Trigonal HfTa3Sb4 from first principles

This crystal was derived from ZrSb (P213) by replacing Zr by Sc, then replacing Sc by Hf, then replacing 75% of the Hf by Ta in an ordered pattern.

Our DFT code relaxed the cell in r2SCAN, with our DFT code's soft PAW datasets, plane waves to 500 eV, Gaussian smearing of 0.1 eV. A copy was also relaxed with the hybrid HISS (our DFT code), PBEsol (our DFT code) and the machine-learned potential PET-OMat-S.

Computing times, on virtual CPUs of a shared AMD EPYC server
Method | k-points | One run
r2SCAN (our DFT code) | 7×7×7 | 1.9 min on 1 CPU
PBEsol (our DFT code) | 7×7×7 | 70 s on 1 CPU
r2SCAN+SOC (our DFT code) | 7×7×7 | 2.4 min on 2 CPUs
mBEEF (VASP) | 7×7×7 | not given
HISS (our DFT code) | 6×6×6 | 1.9 min on 6 CPUs
PET-OMat-S | n/a | under 1 s on 1 CPU
One run is the wall time to compute the 8-atom cell from scratch, at fixed geometry with those k-points, plus any analysis of its bands, orbitals and charges, which differs between methods.

HISS tends to make a metal's bands too wide and its moments too large, so a GGA is often nearer to measurement. HISS is a doubly range-separated hybrid on PBE, with exact exchange only at middle range. The density of states is a broadened average over interpolated bands, and can be 20% or more from the value at the Fermi level itself.

Property | r2SCAN | HISS | PBEsol | PET-OMat-S
Formation energy (eV/atom) | −0.129 | n/a | −0.175 | −0.114
Volume per atom (Å³) | 20.35 | 19.95 | 19.92 | 20.68
Bulk modulus (GPa) | 145 | n/a | 150 | 131
Density of states within 0.4 eV of E_F (states/eV per atom) | 0.58 | 0.44 | 0.62 | n/a
Shear modulus (GPa) | 66 | n/a | 71 | 54
Debye temperature from elasticity (K) | 282 | n/a | 291 | 257

It has no band gap in r2SCAN, and the states at the Fermi level are mainly Ta d. It has none in HISS either.

At 0 K, PBEsol finds no imaginary vibration at the zone centre.

The crystal is trigonal (R3). Its primitive cell in fractional coordinates:
a, b, c = 5.46, 5.46, 5.46 Å; α, β, γ = 90.3°, 89.7°, 90.3°
Ta 0.1079 0.111 0.1101
Ta 0.389 0.8899 0.6079
Ta 0.6101 0.3921 0.889
Hf 0.893 0.607 0.393
Sb 0.4069 0.4025 0.4036
Sb 0.0975 0.5964 0.9069
Sb 0.9036 0.0931 0.5975
Sb 0.5919 0.9081 0.0919